Relaxed structures: HfN

A uniaxial stress strained HfN along [0001]. Positive strain is tensile. The atoms and the rest of the lattice relaxed, so that the only stress is the imposed one.

HfN (P63/mmc), relaxed in revPBE (GPAW):
{"group": "P6_3/mmc", "cell": {"a": 3.173, "c": 5.479}, "sites": [["Hf", "2c", "1/3", "2/3", 0.25], ["N", "2a", 0, 0, 0]]}

HfN (P63/mmc), +1.2% uniaxial strain along [0001], relaxed in PBEsol (VASP):
{"group": "P6_3/mmc", "cell": {"a": 3.113, "c": 5.444}, "sites": [["Hf", "2c", "1/3", "2/3", 0.25], ["N", "2a", 0, 0, 0]]}

HfN (P63/mmc), +1.2% uniaxial strain along [0001], relaxed in revPBE (GPAW):
{"group": "P6_3/mmc", "cell": {"a": 3.166, "c": 5.545}, "sites": [["Hf", "2c", "1/3", "2/3", 0.25], ["N", "2a", 0, 0, 0]]}

HfN (P63/mmc), +1.2% uniaxial strain along [0001], relaxed in r2SCAN (VASP):
{"group": "P6_3/mmc", "cell": {"a": 3.127, "c": 5.477}, "sites": [["Hf", "2c", "1/3", "2/3", 0.25], ["N", "2a", 0, 0, 0]]}

HfN (P63/mmc), +2.4% uniaxial strain along [0001], relaxed in PBEsol (VASP):
{"group": "P6_3/mmc", "cell": {"a": 3.105, "c": 5.508}, "sites": [["Hf", "2c", "1/3", "2/3", 0.25], ["N", "2a", 0, 0, 0]]}

HfN (P63/mmc), +2.4% uniaxial strain along [0001], relaxed in revPBE (GPAW):
{"group": "P6_3/mmc", "cell": {"a": 3.159, "c": 5.611}, "sites": [["Hf", "2c", "1/3", "2/3", 0.25], ["N", "2a", 0, 0, 0]]}

HfN (P63/mmc), +2.4% uniaxial strain along [0001], relaxed in r2SCAN (VASP):
{"group": "P6_3/mmc", "cell": {"a": 3.121, "c": 5.542}, "sites": [["Hf", "2c", "1/3", "2/3", 0.25], ["N", "2a", 0, 0, 0]]}

HfN (P63/mmc), +3.6% uniaxial strain along [0001], relaxed in PBEsol (VASP):
{"group": "P6_3/mmc", "cell": {"a": 3.097, "c": 5.573}, "sites": [["Hf", "2c", "1/3", "2/3", 0.25], ["N", "2a", 0, 0, 0]]}

HfN (P63/mmc), +3.6% uniaxial strain along [0001], relaxed in revPBE (GPAW):
{"group": "P6_3/mmc", "cell": {"a": 3.152, "c": 5.677}, "sites": [["Hf", "2c", "1/3", "2/3", 0.25], ["N", "2a", 0, 0, 0]]}

HfN (P63/mmc), +3.6% uniaxial strain along [0001], relaxed in r2SCAN (VASP):
{"group": "P6_3/mmc", "cell": {"a": 3.114, "c": 5.607}, "sites": [["Hf", "2c", "1/3", "2/3", 0.25], ["N", "2a", 0, 0, 0]]}

HfN (P63/mmc), +3.6% uniaxial strain along [0001], relaxed in PBE (CP2K):
{"group": "P6_3/mmc", "cell": {"a": 3.125, "c": 5.621}, "sites": [["Hf", "2c", "1/3", "2/3", 0.25], ["N", "2a", 0, 0, 0]]}

HfN (P63/mmc), +3.6% uniaxial strain along [0001], other dimensions held, relaxed in PBEsol (VASP):
{"group": "P6_3/mmc", "cell": {"a": 3.12, "c": 5.573}, "sites": [["Hf", "2c", "1/3", "2/3", 0.25], ["N", "2a", 0, 0, 0]]}

HfN (P63/mmc), +3.6% uniaxial strain along [0001], other dimensions held, relaxed in revPBE (GPAW):
{"group": "P6_3/mmc", "cell": {"a": 3.173, "c": 5.677}, "sites": [["Hf", "2c", "1/3", "2/3", 0.25], ["N", "2a", 0, 0, 0]]}

HfN (P63/mmc), +3.6% uniaxial strain along [0001], other dimensions held, relaxed in r2SCAN (VASP):
{"group": "P6_3/mmc", "cell": {"a": 3.134, "c": 5.607}, "sites": [["Hf", "2c", "1/3", "2/3", 0.25], ["N", "2a", 0, 0, 0]]}

HfN (P63/mmc), +3.6% uniaxial strain along [0001], other dimensions held, relaxed in PBE (CP2K):
{"group": "P6_3/mmc", "cell": {"a": 3.145, "c": 5.621}, "sites": [["Hf", "2c", "1/3", "2/3", 0.25], ["N", "2a", 0, 0, 0]]}
